Relaxed structures from a DFT study of As on O's site in PbTiO3 (P4mm)

They can include metastable forms and reference structures, such as a clean host or a free molecule. Learned potentials proposed many of the starting structures, and made any amorphous part.

A periodic cell (AsO35Pb12Ti12, charge +7), relaxed in r2SCAN:
60
Lattice="7.6846 -3.8423 4.4826 3.8423 7.6846 -4.4826 -3.8423 7.6846 4.4826" pbc="T T T"
O 3.953 6.082 -2.795
Ti 5.645 5.599 -2.188
O 1.944 1.916 -0.712
O 2.01 5.794 -0.683
O 1.963 9.553 -0.521
O 5.62 5.782 -0.418
Pb 7.85 4.088 -0.102
Pb 3.64 3.973 0.014
Pb 0.076 11.459 0.029
Pb 0.107 7.654 0.107
Pb 3.732 11.383 0.085
Pb 3.775 7.636 0.181
Pb 7.416 7.652 0.612
O 9.566 3.927 1.534
Ti 6.014 2.024 1.575
O 7.775 1.955 1.571
O 0.02 1.827 1.704
O 0.011 5.662 1.741
O 7.627 5.736 1.741
O 0.061 9.572 1.673
O 1.995 3.842 1.82
O 5.595 3.785 1.808
O 3.77 5.775 1.849
O 1.895 11.514 1.827
O 3.488 -1.334 1.858
O 3.364 1.21 1.86
O 1.85 7.658 1.914
O 5.68 7.686 1.922
O 3.778 9.611 1.865
Ti 9.705 1.994 2.036
Ti 5.68 5.656 2.218
Ti 9.63 5.721 2.197
Ti 5.707 9.69 2.179
Ti 1.76 2.11 2.328
Ti 1.887 5.753 2.311
Ti 1.917 9.574 2.294
As 4.487 -0.01 2.685
O 5.547 -1.385 3.37
O 5.492 1.397 3.357
O -1.942 5.837 3.94
O 5.827 9.71 3.945
O 5.788 5.718 3.982
O 1.752 1.965 4.101
O 1.815 5.64 4.102
Pb -0.181 7.721 4.091
O 1.826 9.708 4.092
Pb 4.177 7.704 4.32
Pb 4.091 3.593 4.388
Pb 7.6 0.001 4.467
O 1.736 7.697 5.746
Ti 2.161 5.678 6.049
O 3.926 5.769 6.031
O 5.796 3.764 6.108
O 5.89 7.752 6.087
O 5.697 -0.05 6.164
O 3.814 1.923 6.189
O 1.797 3.898 6.291
Ti 5.847 5.789 6.495
Ti 5.798 1.891 6.67
Pb 3.809 3.827 8.852

A periodic cell (AsO35Pb12Ti12, charge +6, atomic moments summing to 0.9 μB), relaxed in r2SCAN:
60
Lattice="7.6846 -3.8423 4.4826 3.8423 7.6846 -4.4826 -3.8423 7.6846 4.4826" pbc="T T T"
O 3.953 6.062 -2.834
Ti 5.673 5.597 -2.27
Ti 1.945 9.552 -2.258
O 1.91 1.913 -0.726
O 2.027 5.81 -0.698
O 5.657 5.78 -0.5
O 1.991 9.516 -0.499
Pb 7.827 4.106 -0.087
Pb 3.667 3.988 0.002
Pb 0.069 11.45 0.047
Pb 0.109 7.643 0.113
Pb 3.771 11.379 0.08
Pb 3.806 7.633 0.179
Pb 7.462 7.655 0.678
O 5.596 0.023 1.302
O 9.578 3.922 1.539
Ti 6.003 2.033 1.616
O 7.77 1.963 1.602
O 3.341 1.257 1.718
O 0.018 1.811 1.68
O 0.01 5.692 1.743
O 0.056 9.571 1.67
O 5.583 3.809 1.76
O 1.968 3.859 1.777
O 7.631 5.688 1.838
O 3.771 5.762 1.822
O 3.778 9.616 1.846
O 1.888 11.503 1.795
O 1.873 7.661 1.895
Ti 9.708 1.998 2.02
O 5.632 7.681 2.009
Ti -1.888 5.748 2.222
Ti 5.701 9.671 2.219
Ti 1.759 2.122 2.276
Ti 5.681 5.667 2.252
Ti 1.893 5.755 2.304
Ti 1.924 9.571 2.283
As 4.421 -0.008 2.662
O 5.579 -1.467 3.41
O 5.491 1.488 3.378
O 5.754 5.695 4.017
O -1.937 5.868 3.969
O 5.782 9.724 3.983
O 1.776 1.973 4.053
O 1.838 5.65 4.089
Pb -0.148 7.736 4.072
O 1.844 9.698 4.078
Pb 4.136 7.699 4.345
Pb 4.066 3.579 4.413
Pb 7.568 0.004 4.459
O 3.905 5.763 6.043
O 5.799 3.769 6.111
Ti 2.125 5.67 6.102
O 5.883 7.747 6.074
O 5.749 -0.047 6.246
O -0.293 6.25 6.199
O 3.811 1.975 6.285
O 1.778 3.876 6.265
Ti 5.827 5.781 6.486
Pb 3.793 3.852 8.833

A periodic cell (AsO35Pb12Ti12, charge +5), relaxed in r2SCAN:
60
Lattice="7.6846 -3.8423 4.4826 3.8423 7.6846 -4.4826 -3.8423 7.6846 4.4826" pbc="T T T"
O 3.832 5.737 -2.78
Ti 5.736 5.825 -2.377
O 5.773 5.777 -0.601
O 1.851 1.951 -0.489
O 1.949 5.807 -0.54
O 1.927 9.539 -0.515
Pb 3.873 4.062 -0.052
Pb 7.737 3.899 -0.001
Pb 0.039 11.48 0.143
Pb -0.008 7.7 0.154
Pb 3.731 7.663 0.17
Pb 3.765 11.492 0.159
Pb 7.571 7.322 0.341
Ti 1.67 1.935 1.341
O 5.697 -0.009 1.567
O 3.767 1.927 1.614
Ti 5.9 1.924 1.637
O -0.123 1.966 1.607
O 5.719 3.839 1.606
O 1.86 0.067 1.707
O 7.699 1.892 1.736
O 1.858 3.797 1.668
O 9.586 3.827 1.695
O 3.791 5.73 1.714
O -0.115 5.754 1.684
O 1.881 7.676 1.742
O 1.907 11.483 1.742
O 7.62 5.672 1.801
O 5.734 7.626 1.824
O -0.022 9.565 1.81
O 3.839 9.569 1.788
Ti 1.848 5.692 2.111
Ti 9.636 1.927 2.175
Ti 5.649 5.686 2.242
Ti 9.56 5.711 2.213
Ti 1.938 9.594 2.236
Ti 5.749 9.571 2.254
As 3.661 1.896 3.369
O 5.404 1.892 3.591
O 5.581 -1.822 3.915
O 1.854 5.703 3.882
O -1.994 5.723 3.962
O 5.644 5.676 4.025
O 5.777 9.588 4.015
O 1.935 9.606 4.058
Pb 0.051 7.476 4.391
Pb 7.38 0.14 4.478
Pb 3.943 7.628 4.508
Pb 7.51 11.354 4.479
Pb 3.778 4.161 4.838
O -0.06 5.76 6.093
O 5.642 -0.017 6.206
O 3.759 1.924 6.152
O 5.75 7.662 6.222
O 1.874 3.848 6.267
O 5.662 3.866 6.253
O 3.788 5.829 6.258
Ti 1.806 5.818 6.629
Ti 5.796 5.795 6.641
Ti 5.664 1.909 6.685

A periodic cell (AsO35Pb12Ti12, charge +4, atomic moments summing to 0.8 μB), relaxed in r2SCAN:
60
Lattice="7.6846 -3.8423 4.4826 3.8423 7.6846 -4.4826 -3.8423 7.6846 4.4826" pbc="T T T"
O 3.842 5.757 -2.866
Ti 5.75 5.733 -2.432
O 5.739 5.759 -0.662
O 1.937 9.599 -0.629
O 2.076 2.075 -0.549
O 2.017 5.783 -0.544
Pb 3.988 3.976 -0.021
Pb 0.041 11.488 0.029
Pb 7.633 3.851 0.085
Pb 7.668 7.575 0.131
Pb 0.043 7.701 0.097
Pb 3.821 7.665 0.079
Pb 3.777 11.531 0.081
Ti 1.621 1.681 1.207
O 1.899 -0.066 1.504
O -0.118 1.915 1.508
O 1.942 11.515 1.646
O 5.726 0.037 1.692
O 9.584 3.829 1.652
O 5.743 3.859 1.718
O 0.043 5.705 1.681
O 3.843 5.766 1.675
O 7.629 5.772 1.694
O 1.942 7.69 1.707
O 5.758 7.7 1.717
O 0.044 9.63 1.682
O 3.869 9.62 1.675
O 7.698 1.903 1.777
O 3.783 1.958 1.872
O 1.991 3.719 1.939
Ti 9.535 5.737 2.1
Ti 1.938 5.809 2.145
Ti -1.813 9.717 2.125
Ti 9.636 1.935 2.169
Ti 5.829 1.953 2.165
Ti 5.725 5.774 2.21
Ti 1.962 9.616 2.157
Ti 5.746 9.592 2.182
As 2.703 2.586 3.145
O 5.615 -1.874 3.904
O 5.805 1.938 3.934
O -1.873 5.64 3.893
O 1.937 5.835 3.909
O 1.923 9.633 3.924
O 5.746 5.754 3.99
O 5.736 9.617 3.952
Pb 7.473 0.166 4.416
Pb 0.162 7.539 4.435
Pb 7.423 11.278 4.373
Pb 3.851 7.732 4.606
Pb 4.058 4.09 4.918
O 5.719 -0.001 6.097
O -0.003 5.75 6.082
O 3.841 1.98 6.227
O 1.963 3.858 6.204
O 5.802 7.711 6.188
O 5.836 3.878 6.281
O 3.88 5.834 6.303
Ti 5.774 1.88 6.621
Ti 1.864 5.783 6.63

A periodic cell (AsO35Pb12Ti12, charge +3), relaxed in r2SCAN:
60
Lattice="7.6846 -3.8423 4.4826 3.8423 7.6846 -4.4826 -3.8423 7.6846 4.4826" pbc="T T T"
O 3.815 5.741 -2.816
Ti 5.732 5.705 -2.396
O 5.737 5.758 -0.629
O 1.925 9.588 -0.618
O 2.111 2.101 -0.515
O 1.99 5.751 -0.504
Pb 7.601 3.828 0.125
Pb 3.944 3.951 0.057
Pb 3.796 7.652 0.109
Pb 0.007 11.467 0.07
Pb 3.761 11.536 0.124
Pb 7.672 7.591 0.151
Pb 0.032 7.697 0.152
Ti 1.602 1.634 1.242
O 1.876 -0.124 1.487
O -0.15 1.887 1.507
O 5.699 0.031 1.748
O 9.556 3.81 1.682
O 0.034 5.7 1.717
O 3.835 5.773 1.718
O 7.621 5.776 1.692
O 1.925 7.678 1.73
O 5.755 7.711 1.703
O 0.038 9.637 1.703
O 3.858 9.606 1.688
O 1.944 11.497 1.676
O 7.664 1.891 1.812
O 5.731 3.853 1.771
O 3.755 1.939 1.926
O 1.976 3.734 1.938
Ti 9.523 5.729 2.108
Ti 5.777 1.945 2.229
Ti 9.606 1.911 2.208
Ti 1.925 5.774 2.187
Ti 5.726 5.791 2.214
Ti 1.939 9.594 2.185
Ti 5.738 9.599 2.201
Ti -1.851 9.683 2.185
As 2.555 2.505 3.182
O 5.593 -1.89 3.944
O -1.866 5.623 3.926
O 1.928 5.82 3.95
O 5.797 1.937 3.997
O 5.795 5.822 3.98
O 1.907 9.62 3.951
O 5.7 9.59 3.974
Pb 7.4 11.26 4.401
Pb 7.486 0.148 4.476
Pb 0.144 7.525 4.487
Pb 3.833 7.732 4.667
Pb 4.05 4.079 4.859
O 5.711 -0.005 6.122
O -0.012 5.738 6.118
O 5.783 7.704 6.211
O 3.839 1.973 6.289
O 1.946 3.855 6.261
O 5.857 3.883 6.366
O 3.872 5.846 6.402
Ti 5.755 1.895 6.658
Ti 1.871 5.766 6.673

A periodic cell (AsO68Pb23Ti23, charge -1), relaxed in r2SCAN:
115
Lattice="-11.5269 3.8423 0 0 -11.5269 4.4826 -3.8423 7.6846 8.9651" pbc="T T T"
O -9.6 3.816 1.441
O -3.837 -1.922 1.641
O -5.754 0.012 1.643
O -1.914 0 1.645
O -7.67 1.935 1.648
O -9.605 0.023 1.652
O -11.53 1.93 1.66
O -3.829 1.933 1.663
Ti -1.898 1.932 2.049
Ti -9.61 -1.891 2.092
Ti -5.752 -1.909 2.066
Ti -1.921 -1.921 2.09
Ti -5.746 1.927 2.101
Ti -9.599 1.957 2.054
O -5.71 -5.777 3.831
O -5.74 -1.89 3.832
O -9.603 -1.848 3.847
O -1.812 1.924 3.815
O -9.601 2.031 3.821
O -9.608 -5.759 3.873
O -1.95 -5.731 3.86
O -1.949 -1.948 3.851
O -5.728 1.893 3.861
As -9.611 5.749 3.948
Pb -7.613 -7.736 4.464
Pb -11.592 -3.751 4.464
Pb -7.609 -3.758 4.451
Pb -3.826 -3.822 4.543
Pb -3.845 -7.666 4.555
Pb -11.524 0.038 4.587
Pb -7.684 0.032 4.577
Pb -3.829 0.01 4.576
Pb -11.563 3.806 4.574
Pb -7.667 3.798 4.571
Pb -3.848 3.826 4.612
O -11.561 -5.741 5.923
O -7.639 -5.745 5.916
O -9.602 -3.786 5.911
O -5.764 -7.679 6.136
O -1.92 -7.657 6.131
Ti -9.601 -5.75 6.1
O -3.856 -5.748 6.142
O -5.771 -3.823 6.12
O -1.941 -3.836 6.14
O -11.546 -1.905 6.121
O -7.671 -1.905 6.115
O -3.841 -1.931 6.144
O -9.607 -0.002 6.139
O -5.739 -0.005 6.132
O -3.839 1.904 6.148
O -11.534 1.871 6.248
O -7.68 1.866 6.245
O -13.487 3.832 6.248
O -5.718 3.826 6.228
O -13.498 7.671 6.207
O -7.659 5.751 6.344
O -9.608 7.704 6.339
O -9.606 3.796 6.359
O -11.564 5.757 6.354
Ti -5.786 -5.752 6.549
Ti -9.608 -1.932 6.536
Ti -1.944 -5.743 6.601
Ti -5.75 -1.912 6.598
Ti -5.755 1.908 6.642
Ti -1.928 -1.922 6.655
Ti -9.609 1.916 6.701
Ti -5.785 5.75 6.671
Ti -13.445 5.755 6.691
Ti -9.615 5.751 6.688
O -5.875 -5.76 8.313
O -9.611 -2.025 8.298
O -13.49 -1.886 8.36
O -5.738 -1.893 8.357
O -13.481 1.884 8.414
O -5.734 1.882 8.399
O -5.729 5.742 8.435
O -13.48 9.567 8.367
O -9.613 1.856 8.463
O -13.499 5.771 8.456
O -9.61 5.758 8.481
Pb -11.563 -3.828 9.035
Pb -7.66 -3.832 9.035
Pb -3.84 3.84 9.045
Pb -7.694 3.852 9.033
Pb -3.908 7.631 8.952
Pb -11.52 7.68 9.041
Pb -7.697 7.691 9.033
Pb -3.862 -3.861 9.082
Pb -11.532 -0.024 9.081
Pb -7.69 -0.022 9.061
Pb -3.852 -0.009 9.069
Pb -11.528 3.846 9.063
O -3.855 -5.764 10.622
O -13.475 0 10.645
O -9.606 -0.017 10.626
O -5.761 0.004 10.641
O -11.538 1.904 10.634
O -7.68 1.911 10.596
O -13.444 3.845 10.649
O -9.61 3.838 10.623
O -5.771 3.841 10.616
O -11.528 5.772 10.625
O -5.733 -3.847 10.719
O -11.535 -1.887 10.71
O -7.691 -1.888 10.679
O -3.848 -1.909 10.652
O -3.849 1.928 10.652
Ti -9.595 1.907 11.04
Ti -13.46 -1.939 11.097
Ti -9.603 -1.947 11.142
Ti -5.784 -1.922 11.103
Ti -13.457 1.924 11.07
Ti -5.773 1.937 11.061
O -9.582 -1.888 12.909
O -5.811 -1.899 12.856

A periodic cell (AsO68Pb23Ti23, charge +1, atomic moments summing to 1.3 μB), relaxed in r2SCAN:
115
Lattice="-11.5269 3.8423 0 0 -11.5269 4.4826 -3.8423 7.6846 8.9651" pbc="T T T"
O -9.606 3.838 1.485
O -3.831 -1.912 1.686
O -9.608 0.026 1.669
O -5.76 0.021 1.684
O -1.914 0.004 1.654
O -11.532 1.937 1.663
O -7.673 1.94 1.652
O -3.834 1.935 1.694
Ti -9.61 -1.89 2.107
Ti -5.75 -1.904 2.096
Ti -1.916 -1.907 2.126
Ti -5.755 1.937 2.127
Ti -1.896 1.932 2.08
Ti -9.603 1.962 2.078
O -1.83 1.922 3.841
O -9.602 2.017 3.841
O -9.607 -5.758 3.878
O -5.717 -5.766 3.856
O -1.941 -5.737 3.878
O -9.606 -1.864 3.864
O -5.749 -1.894 3.865
O -1.899 -1.879 3.894
O -5.786 1.953 3.894
As -9.613 5.748 3.892
Pb -7.579 -7.772 4.469
Pb -11.627 -3.72 4.466
Pb -7.576 -3.723 4.451
Pb -3.843 -7.668 4.572
Pb -3.824 -3.835 4.571
Pb -11.517 0.028 4.583
Pb -7.698 0.018 4.572
Pb -3.848 0.003 4.582
Pb -7.629 3.751 4.649
Pb -3.85 3.831 4.58
Pb -11.615 3.771 4.661
Ti -9.604 -5.748 5.92
O -11.545 -5.744 5.97
O -7.664 -5.749 5.962
O -9.603 -3.806 5.955
O -5.765 -7.678 6.134
O -1.916 -7.662 6.134
O -5.767 -3.824 6.121
O -11.541 -1.906 6.125
O -7.674 -1.908 6.12
O -3.849 -5.747 6.165
O -1.927 -3.835 6.175
O -3.844 -1.916 6.173
O -9.609 0.004 6.153
O -5.754 0 6.163
O -11.537 1.914 6.208
O -7.682 1.906 6.196
O -3.84 1.921 6.164
O -13.467 3.837 6.206
O -5.754 3.831 6.177
O -13.466 7.678 6.167
O -9.605 3.817 6.331
O -11.552 5.759 6.328
O -7.673 5.758 6.309
O -9.607 7.693 6.303
Ti -5.789 -5.752 6.562
Ti -1.93 -5.757 6.614
Ti -9.609 -1.938 6.554
Ti -5.764 -1.919 6.61
Ti -5.746 1.902 6.641
Ti -5.786 5.749 6.648
Ti -1.944 -1.937 6.665
Ti -9.61 1.917 6.68
Ti -13.449 5.762 6.679
Ti -9.612 5.754 6.718
O -5.853 -5.759 8.322
O -9.611 -2.007 8.314
O -13.43 -1.951 8.379
O -5.793 -1.956 8.373
O -13.469 1.899 8.422
O -9.61 1.869 8.439
O -5.749 1.903 8.397
O -5.741 5.749 8.41
O -13.494 5.77 8.438
O -13.473 9.581 8.361
O -9.603 5.766 8.501
Pb -3.945 7.597 8.959
Pb -3.853 -3.86 9.062
Pb -11.602 -3.786 9.125
Pb -7.616 -3.787 9.116
Pb -11.513 -0.01 9.063
Pb -7.692 0 9.057
Pb -3.85 0.007 9.072
Pb -3.841 3.841 9.065
Pb -11.515 3.859 9.069
Pb -7.691 3.862 9.062
Pb -11.523 7.678 9.063
Pb -7.706 7.697 9.064
O -3.857 -5.77 10.63
O -7.685 -1.921 10.638
O -3.843 -1.926 10.641
O -13.462 0 10.638
O -9.605 -0.018 10.637
O -5.765 0.002 10.65
O -11.534 1.909 10.639
O -7.681 1.916 10.615
O -13.451 3.841 10.645
O -11.529 5.771 10.649
O -5.756 -3.848 10.659
O -11.532 -1.917 10.665
O -3.852 1.922 10.652
O -9.608 3.842 10.651
O -5.768 3.854 10.653
Ti -13.472 -1.917 11.094
Ti -9.598 -1.941 11.123
Ti -5.761 -1.907 11.099
Ti -13.446 1.927 11.052
Ti -9.593 1.915 11.065
Ti -5.775 1.943 11.078
O -5.798 -1.908 12.849
O -9.584 -1.897 12.887

A periodic cell (AsO68Pb23Ti23, charge +3), relaxed in r2SCAN:
115
Lattice="-11.5269 3.8423 0 0 -11.5269 4.4826 -3.8423 7.6846 8.9651" pbc="T T T"
O -9.667 3.693 1.478
O -1.97 -0.045 1.623
O -11.575 1.867 1.623
O -3.857 -1.939 1.709
O -9.609 -0.046 1.678
O -5.765 -0.003 1.713
O -7.705 1.905 1.652
O -3.898 1.941 1.679
Ti -9.646 1.83 2.086
Ti -5.81 1.917 2.146
Ti -2.004 1.901 2.075
Ti -9.6 -1.952 2.172
Ti -5.766 -1.927 2.153
Ti -1.945 -1.947 2.161
O -9.64 1.916 3.845
O -1.93 1.885 3.835
O -1.896 -5.773 3.946
O -9.495 -5.668 3.85
O -5.832 -5.743 3.936
O -9.594 -1.978 3.937
O -5.783 -1.956 3.923
O -1.891 -1.907 3.92
O -5.828 1.935 3.905
O -1.933 -9.517 3.992
Pb -7.545 -7.873 4.455
Pb -11.698 -3.653 4.512
Pb -7.576 -3.745 4.517
Pb -3.871 -7.656 4.605
Pb -3.829 -3.832 4.622
Pb -11.523 0.042 4.611
Pb -7.69 0 4.577
Pb -3.827 0.001 4.568
Pb -7.655 3.734 4.587
Pb -11.56 3.815 4.577
Pb -3.832 3.821 4.553
Ti -9.932 -6.092 5.656
O -11.659 -5.817 6.005
O -5.766 0.007 6.143
O -7.689 1.929 6.129
O -13.421 3.849 6.135
O -5.789 3.823 6.112
O -9.579 3.888 6.145
O -11.474 5.794 6.125
O -7.681 5.806 6.128
O -13.425 7.673 6.085
O -5.821 -7.657 6.179
O -1.938 -7.664 6.179
O -3.844 -5.747 6.232
O -5.774 -3.84 6.2
O -1.9 -3.833 6.211
O -11.504 -1.941 6.205
O -7.685 -1.922 6.188
O -3.825 -1.908 6.165
O -9.608 0.023 6.196
O -3.835 1.927 6.161
O -11.518 1.956 6.162
O -7.776 -5.721 6.337
O -9.575 -3.919 6.321
Ti -5.802 5.721 6.54
Ti -5.745 -1.896 6.615
Ti -1.917 -1.912 6.645
Ti -5.749 1.902 6.605
Ti -9.604 1.962 6.623
Ti -13.425 5.758 6.581
Ti -1.911 -5.753 6.665
Ti -5.726 -5.748 6.678
Ti -9.583 -1.856 6.66
Ti -9.58 5.797 6.663
As -9.011 -5.143 7.573
O -5.791 5.688 8.326
O -13.426 5.782 8.333
O -13.453 9.525 8.33
O -5.736 -5.724 8.434
O -13.425 -1.936 8.423
O -9.553 -1.86 8.414
O -5.696 -1.842 8.374
O -13.453 1.945 8.409
O -9.58 1.942 8.377
O -5.772 1.913 8.367
O -9.584 5.777 8.422
Pb -4.145 7.356 8.82
Pb -3.856 3.746 9.043
Pb -11.51 3.86 9.048
Pb -11.584 -3.781 9.091
Pb -3.809 -3.825 9.098
Pb -11.488 0.017 9.057
Pb -3.848 0.016 9.057
Pb -7.678 0.067 9.107
Pb -7.693 3.835 9.084
Pb -11.553 7.629 9.052
Pb -7.767 7.667 9.077
Pb -7.421 -3.55 9.24
O -3.846 -5.781 10.646
O -11.519 -1.934 10.624
O -11.519 1.936 10.605
O -13.428 3.855 10.609
O -9.547 -3.816 10.663
O -3.809 -1.876 10.686
O -13.439 0.014 10.655
O -9.638 0.014 10.681
O -5.72 0.034 10.699
O -7.691 1.909 10.705
O -3.84 1.926 10.688
O -9.616 3.84 10.673
O -5.79 3.825 10.676
O -11.527 5.758 10.675
O -5.67 -3.801 10.813
O -7.65 -1.812 10.798
Ti -13.424 1.944 11.016
Ti -13.459 -1.929 11.06
Ti -9.599 -1.916 11.101
Ti -9.618 1.936 11.136
Ti -5.767 1.941 11.135
Ti -5.711 -1.842 11.212
O -9.672 -1.895 12.876

A periodic cell (AsO68Pb23Ti23, atomic moments summing to 0.7 μB), relaxed in r2SCAN:
115
Lattice="-11.5269 3.8423 0 0 -11.5269 4.4826 -3.8423 7.6846 8.9651" pbc="T T T"
O -9.602 3.84 1.502
O -1.917 0 1.639
O -7.674 1.936 1.645
O -3.837 -1.917 1.654
O -9.606 0.023 1.66
O -5.759 0.017 1.658
O -11.529 1.936 1.661
O -3.833 1.93 1.667
Ti -1.896 1.932 2.043
Ti -9.611 -1.896 2.097
Ti -5.753 -1.908 2.077
Ti -1.922 -1.915 2.101
Ti -5.752 1.932 2.108
Ti -9.602 1.951 2.076
O -5.706 -5.773 3.831
O -5.743 -1.892 3.844
O -1.803 1.923 3.811
O -9.598 2.001 3.836
O -9.607 -5.755 3.879
O -1.951 -5.736 3.861
O -9.605 -1.866 3.854
O -1.933 -1.911 3.865
O -5.762 1.932 3.872
As -9.615 5.749 3.911
Pb -7.591 -7.76 4.457
Pb -3.844 -7.67 4.547
Pb -3.825 -3.826 4.547
Pb -11.61 -3.733 4.46
Pb -7.595 -3.741 4.452
Pb -11.521 0.037 4.58
Pb -7.696 0.026 4.57
Pb -3.844 0.006 4.571
Pb -11.612 3.815 4.603
Pb -7.629 3.797 4.609
Pb -3.85 3.832 4.583
O -11.569 -5.741 5.897
O -7.639 -5.748 5.891
Ti -9.608 -5.756 6.005
O -9.605 -3.808 5.968
O -5.764 -7.683 6.118
O -1.922 -7.659 6.119
O -3.857 -5.749 6.141
O -5.768 -3.822 6.114
O -11.544 -1.905 6.119
O -7.674 -1.907 6.121
O -3.842 -1.919 6.146
O -9.608 0.001 6.138
O -5.747 0.001 6.142
O -3.842 1.919 6.148
O -1.938 -3.834 6.151
O -11.538 1.895 6.22
O -7.681 1.892 6.209
O -13.48 3.84 6.213
O -5.742 3.833 6.181
O -13.479 7.674 6.17
O -9.607 3.817 6.317
O -11.569 5.756 6.344
O -7.658 5.758 6.334
O -9.611 7.69 6.291
Ti -5.795 -5.754 6.53
Ti -1.94 -5.75 6.595
Ti -9.61 -1.932 6.55
Ti -5.755 -1.914 6.597
Ti -1.935 -1.927 6.649
Ti -5.755 1.907 6.631
Ti -9.613 1.923 6.668
Ti -13.457 5.759 6.685
Ti -9.617 5.753 6.696
Ti -5.779 5.753 6.658
O -5.887 -5.764 8.298
O -9.617 -1.995 8.308
O -13.459 -1.927 8.358
O -5.756 -1.925 8.358
O -13.478 1.896 8.408
O -9.613 1.876 8.43
O -5.742 1.901 8.387
O -5.728 5.747 8.42
O -13.504 5.771 8.446
O -13.473 9.578 8.358
O -9.61 5.763 8.482
Pb -3.933 7.613 8.95
Pb -7.693 -0.016 9.044
Pb -7.696 3.856 9.037
Pb -11.521 7.679 9.047
Pb -7.71 7.692 9.036
Pb -3.851 -3.857 9.063
Pb -11.606 -3.828 9.077
Pb -7.617 -3.837 9.059
Pb -11.523 -0.017 9.058
Pb -3.851 -0.005 9.065
Pb -3.841 3.84 9.055
Pb -11.525 3.85 9.059
O -3.853 -5.77 10.619
O -7.689 -1.906 10.646
O -3.846 -1.92 10.642
O -13.471 0 10.636
O -9.607 -0.016 10.614
O -5.765 0.002 10.636
O -11.538 1.908 10.632
O -7.681 1.915 10.59
O -3.852 1.924 10.646
O -13.449 3.841 10.644
O -9.61 3.84 10.628
O -5.771 3.848 10.627
O -11.53 5.771 10.633
O -5.742 -3.85 10.672
O -11.536 -1.905 10.672
Ti -9.593 1.911 11.04
Ti -13.462 -1.926 11.089
Ti -9.599 -1.948 11.105
Ti -5.778 -1.916 11.087
Ti -13.453 1.924 11.066
Ti -5.775 1.938 11.062
O -5.817 -1.91 12.838
O -9.586 -1.902 12.872

A periodic cell (AsO68Pb23Ti23, charge +2, atomic moments summing to 0.7 μB), relaxed in r2SCAN:
115
Lattice="-11.5269 3.8423 0 0 -11.5269 4.4826 -3.8423 7.6846 8.9651" pbc="T T T"
O -9.672 3.837 1.461
O -1.958 0.003 1.648
O -3.854 -1.921 1.701
O -9.609 0.02 1.685
O -5.77 0.015 1.712
O -11.556 1.927 1.656
O -7.698 1.947 1.677
O -3.896 1.963 1.682
Ti -9.601 -1.892 2.146
Ti -5.765 -1.913 2.137
Ti -1.94 -1.913 2.142
Ti -2.004 1.937 2.091
Ti -9.629 1.953 2.087
Ti -5.792 1.924 2.153
O -1.929 1.91 3.848
O -9.609 2 3.849
O -5.825 -5.759 3.917
O -9.443 -5.748 3.905
O -1.962 -5.725 3.899
O -9.579 -1.869 3.906
O -5.786 -1.933 3.91
O -1.905 -1.89 3.905
O -5.767 1.902 3.917
Pb -7.631 -7.825 4.497
Pb -7.62 -3.687 4.506
Pb -11.71 -3.615 4.456
Pb -3.902 -7.628 4.611
Pb -3.856 -3.853 4.634
Pb -7.694 0.001 4.617
Pb -3.837 -0.007 4.61
Pb -11.535 0.051 4.611
Pb -11.56 3.781 4.621
Pb -3.817 3.807 4.629
Pb -7.566 3.631 4.7
Ti -9.867 -5.766 5.816
O -9.661 -3.809 5.946
O -11.654 -5.737 5.984
O -5.828 -7.637 6.213
O -1.956 -7.644 6.163
O -5.824 -3.868 6.22
O -1.926 -3.833 6.217
O -11.562 -1.902 6.155
O -7.68 -1.912 6.159
O -3.849 -1.942 6.207
O -9.624 0.005 6.178
O -5.74 -0.017 6.214
O -11.53 1.936 6.197
O -3.813 1.894 6.227
O -13.434 3.827 6.182
O -9.559 3.828 6.24
O -11.471 5.746 6.165
O -13.414 7.656 6.158
O -3.868 -5.737 6.258
O -7.662 1.863 6.279
O -5.721 3.794 6.264
O -7.649 5.743 6.358
O -7.851 -5.755 6.625
Ti -9.619 -1.946 6.571
Ti -13.409 5.743 6.646
Ti -5.783 5.728 6.65
Ti -5.757 -5.758 6.748
Ti -1.936 -5.752 6.68
Ti -5.758 -1.922 6.656
Ti -1.937 -1.933 6.681
Ti -9.611 1.913 6.685
Ti -5.717 1.87 6.72
Ti -9.563 5.748 6.723
As -9.051 -5.768 8.053
O -9.591 -2.008 8.331
O -13.422 -1.955 8.44
O -5.756 -1.912 8.419
O -13.456 1.92 8.441
O -9.619 1.889 8.439
O -5.729 5.738 8.426
O -13.409 5.76 8.403
O -13.421 9.573 8.364
O -5.71 -5.767 8.501
O -5.735 1.874 8.479
O -9.623 5.755 8.484
Pb -4.032 7.492 8.911
Pb -3.832 -3.855 9.133
Pb -11.537 -3.82 9.09
Pb -11.498 -0.014 9.069
Pb -7.701 0.025 9.099
Pb -3.837 -0.001 9.115
Pb -11.524 3.85 9.078
Pb -3.846 3.811 9.078
Pb -7.704 3.851 9.09
Pb -11.549 7.661 9.075
Pb -7.733 7.687 9.071
Pb -7.547 -3.657 9.168
O -11.506 -1.954 10.636
O -11.527 1.917 10.624
O -3.82 -5.778 10.684
O -9.555 -3.857 10.716
O -7.676 -1.879 10.718
O -3.815 -1.912 10.731
O -13.42 0.001 10.674
O -9.627 -0.017 10.675
O -5.745 0.014 10.7
O -7.702 1.91 10.672
O -3.84 1.927 10.694
O -13.429 3.844 10.68
O -9.617 3.84 10.684
O -5.779 3.85 10.66
O -11.529 5.77 10.677
O -5.722 -3.828 10.757
Ti -13.445 -1.936 11.088
Ti -9.609 -1.939 11.133
Ti -13.419 1.93 11.072
Ti -9.626 1.922 11.121
Ti -5.789 1.952 11.091
Ti -5.745 -1.877 11.178
O -9.657 -1.889 12.899
O -5.83 -1.869 12.922
